Relaxed structures: NiCu2Zn

Hydrostatic pressure was applied to NiCu2Zn. The atoms and the lattice relaxed at each pressure.

NiCu2Zn (P4/mmm), relaxed in PBEsol (VASP):
{"group": "P4/mmm", "cell": {"a": 3.542, "c": 3.646}, "sites": [["Cu", "2e", 0, 0.5, 0.5], ["Ni", "1a", 0, 0, 0], ["Zn", "1c", 0.5, 0.5, 0]]}

NiCu2Zn (P4/mmm), relaxed in optB88-vdW (Quantum ESPRESSO):
{"group": "P4/mmm", "cell": {"a": 3.581, "c": 3.688}, "sites": [["Cu", "2e", 0, 0.5, 0.5], ["Ni", "1a", 0, 0, 0], ["Zn", "1c", 0.5, 0.5, 0]]}

NiCu2Zn (P4/mmm), relaxed in MS2 (GPAW):
{"group": "P4/mmm", "cell": {"a": 3.535, "c": 3.637}, "sites": [["Cu", "2e", 0, 0.5, 0.5], ["Ni", "1a", 0, 0, 0], ["Zn", "1c", 0.5, 0.5, 0]]}

NiCu2Zn (P4/mmm), at 1.5 GPa, relaxed in PBEsol (VASP):
{"group": "P4/mmm", "cell": {"a": 3.532, "c": 3.635}, "sites": [["Cu", "2e", 0, 0.5, 0.5], ["Ni", "1a", 0, 0, 0], ["Zn", "1c", 0.5, 0.5, 0]]}

NiCu2Zn (P4/mmm), at 3 GPa, relaxed in PBEsol (VASP):
{"group": "P4/mmm", "cell": {"a": 3.522, "c": 3.625}, "sites": [["Cu", "2e", 0, 0.5, 0.5], ["Ni", "1a", 0, 0, 0], ["Zn", "1c", 0.5, 0.5, 0]]}

NiCu2Zn (P4/mmm), at 4.5 GPa, relaxed in PBEsol (VASP):
{"group": "P4/mmm", "cell": {"a": 3.513, "c": 3.615}, "sites": [["Cu", "2e", 0, 0.5, 0.5], ["Ni", "1a", 0, 0, 0], ["Zn", "1c", 0.5, 0.5, 0]]}

NiCu2Zn (P4/mmm), at 6 GPa, relaxed in PBEsol (VASP):
{"group": "P4/mmm", "cell": {"a": 3.504, "c": 3.606}, "sites": [["Cu", "2e", 0, 0.5, 0.5], ["Ni", "1a", 0, 0, 0], ["Zn", "1c", 0.5, 0.5, 0]]}

NiCu2Zn (P4/mmm), at 6 GPa, relaxed in optB88-vdW (Quantum ESPRESSO):
{"group": "P4/mmm", "cell": {"a": 3.539, "c": 3.643}, "sites": [["Cu", "2e", 0, 0.5, 0.5], ["Ni", "1a", 0, 0, 0], ["Zn", "1c", 0.5, 0.5, 0]]}

NiCu2Zn (P4/mmm), at 6 GPa, relaxed in MS2 (GPAW):
{"group": "P4/mmm", "cell": {"a": 3.498, "c": 3.598}, "sites": [["Cu", "2e", 0, 0.5, 0.5], ["Ni", "1a", 0, 0, 0], ["Zn", "1c", 0.5, 0.5, 0]]}
